Ti2NiAl3 (Pmm2)

Ti2NiAl3 was derived from Ti2CoAl3 (Pmm2; itself made from TiAl2 by substitution) by replacing Co by Ni.

PBEsol: plane-wave DFT, gave the structure
MACE-MPA-0: machine-learned potential, relaxed for itself

Computing times, on virtual CPUs of a shared Intel Xeon (Granite Rapids) server
Method | k-points | One run
PBEsol | 8×8×3 | 58 s on 2 CPUs
r2SCAN | 8×8×3 | 2.1 min on 1 CPU
MACE-MPA-0 | n/a | under 1 s on 1 CPU
One run is the wall time to compute the 12-atom cell from scratch, at fixed geometry with those k-points, plus any analysis of its bands, orbitals and charges, which differs between methods.

The properties listed below are for a state with no moment on Ni. The density of states is a broadened average over interpolated bands, and can be 20% or more from the value at the Fermi level itself.

Orthorhombic, Pmm2 (No. 25), with a = 3.798 Å, b = 3.880 Å, c = 11.839 Å
Al 1c (1/2, 0, 0.9879), 1b (0, 1/2, 0.9897), 1d (1/2, 1/2, 0.1725), 1d (1/2, 1/2, 0.5036), 1b (0, 1/2, 0.6694), 1b (0, 1/2, 0.3408)
Ti 1c (1/2, 0, 0.3429), 1c (1/2, 0, 0.6630), 1a (0, 0, 0.8326), 1a (0, 0, 0.1575)
Ni 1d (1/2, 1/2, 0.8348), 1a (0, 0, 0.5054)

At 0 K, MACE-MPA-0 finds no imaginary vibration in a supercell of 48 atoms.

Method | Formation energy (eV/atom) | Volume per atom (Å³) | Bulk modulus (GPa) | Density of states within 0.4 eV of E_F (states/eV per atom)
PBEsol | −0.431 | 14.54 | n/a | 0.76
MACE-MPA-0 | −0.424 | 14.94 | 131 | n/a

It has no band gap in PBEsol, and the states at the Fermi level are mainly Ti d. The force field EAM disagrees on the bulk modulus, giving 85 GPa.